Tetragonal MgAg2Se4 from first principles

MgAg2Se4 was built from CaAg2O4 (I41/a) by replacing O by Se, then replacing Ca by Mg.

Method
Structure relaxed by r2SCAN in our DFT code. Relaxed separately: the hybrid HSE06 (our DFT code) and PBEsol (our DFT code).

Computing times, on virtual CPUs of a shared AMD EPYC server
Method | k-points | One run
r2SCAN (our DFT code) | 5×5×5 | 1.8 min on 1 CPU
PBEsol (our DFT code) | 5×5×5 | 63 s on 1 CPU
TM (VASP) | 5×5×5 | not given
r2SCAN+SOC (our DFT code) | 5×5×5 | 75 s on 4 CPUs
HSE06 (our DFT code) | 5×5×5 | 3 min on 12 CPUs
One run is the wall time to compute the 14-atom cell from scratch, at fixed geometry with those k-points, plus any analysis of its bands, orbitals and charges, which differs between methods.

HSE06 tends to make a metal's bands too wide and its moments too large, so a GGA is often nearer to measurement. The density of states is a broadened average over interpolated bands, and can be 20% or more from the value at the Fermi level itself. A review of the runs doubts the density of states, as the average over energy may be far from the value at the Fermi level itself, and can even change the other way.

Structure
The crystal is tetragonal (I41/a). Its primitive cell in extended XYZ format, in Å:
14
Lattice="-3.5415 3.5415 6.2701 3.5415 -3.5415 6.2701 3.5415 3.5415 -6.2701" pbc="T T T"
Se 1.18 2.245 -0.631
Se -1.18 1.297 3.766
Se 1.297 1.18 8.774
Se -1.297 2.362 6.901
Se 2.362 1.297 5.639
Se 4.722 2.245 -2.504
Se 2.245 2.362 2.504
Se 4.838 1.18 0.631
Mg 3.542 0 3.135
Mg 0 0 6.27
Ag 0 1.771 1.568
Ag -1.771 3.542 4.703
Ag 0 5.312 1.568
Ag 1.771 3.542 4.703

Stability
At 0 K, r2SCAN finds no imaginary vibration at the zone centre.

Properties
Property | Method and value
Formation energy (eV/atom) | r2SCAN gives −0.327, HSE06 gives −0.254, PBEsol gives −0.270
Volume per atom (Å³) | r2SCAN gives 22.47, HSE06 gives 22.53, PBEsol gives 21.69
Bulk modulus (GPa) | HSE06 gives 50, PBEsol gives 55
Density of states within 0.4 eV of E_F (states/eV per atom) | r2SCAN gives 0.30, HSE06 gives 0.19, PBEsol gives 0.31
Shear modulus (GPa) | HSE06 gives 15, PBEsol gives 15
Debye temperature from elasticity (K) | HSE06 gives 189, PBEsol gives 190

It has no band gap in r2SCAN, and the states at the Fermi level are mainly Se p. It has none in HSE06 either.